Computed properties of Zr2Au4ZnAl (P-3m1)

This crystal was modelled from Zr2Ni4ZnAl (P-3m1) by replacing Ni by Au.

Method
Structure relaxed by r2SCAN in a DFT program. Relaxed separately: the hybrid HSE06, PBEsol and the machine-learned potential PET-OMat-S.

Computing times, on virtual CPUs of a shared AMD EPYC server
Method | k-points | One run
r2SCAN | 11×11×5 | 85 s on 1 CPU
PBEsol | 11×11×5 | 53 s on 1 CPU
r2SCAN+rVV10 | 11×11×5 | 56 s on 1 CPU
HSE06 | 9×9×4 | 49 s on 8 CPUs
PET-OMat-S | n/a | under 1 s on 1 CPU
One run is the wall time to compute the 8-atom cell from scratch, at fixed geometry with those k-points, plus any analysis of its bands, orbitals and charges, which differs between methods.

HSE06 tends to make a metal's bands too wide and its moments too large, so a GGA is often nearer to measurement. The density of states is a broadened average over interpolated bands, and can be 20% or more from the value at the Fermi level itself.

Structure
{"space_group": "P-3m1 (No. 164)", "abc_angstrom": [4.443, 4.443, 8.621], "angles": [90, 90, 120], "sites": [["Al", "1b", 0, 0, 0.5], ["Au", "2d", 0.6667, 0.3333, 0.4076], ["Au", "2d", 0.6667, 0.3333, 0.0833], ["Zn", "1a", 0, 0, 0], ["Zr", "2d", 0.3333, 0.6667, 0.2491]]}

Properties
Property | Method and value
Formation energy (eV/atom) | r2SCAN gives −0.555, HSE06 gives −0.547, PBEsol gives −0.546, PET-OMat-S gives −0.523
Volume per atom (Å³) | r2SCAN gives 18.42, HSE06 gives 18.42, PBEsol gives 18.05, PET-OMat-S gives 18.77
Bulk modulus (GPa) | PBEsol gives 151, PET-OMat-S gives 129
Density of states at E_F (states/eV per atom) | r2SCAN gives 0.42, HSE06 gives 0.29, PBEsol gives 0.49
Shear modulus (GPa) | PBEsol gives 56, PET-OMat-S gives 42
Debye temperature from elasticity (K) | PBEsol gives 272, PET-OMat-S gives 239

It has no band gap in r2SCAN. It has none in HSE06 either.

Stability
At 0 K, PBEsol finds an imaginary vibration in a supercell of 256 atoms, which may only come from too few k-points.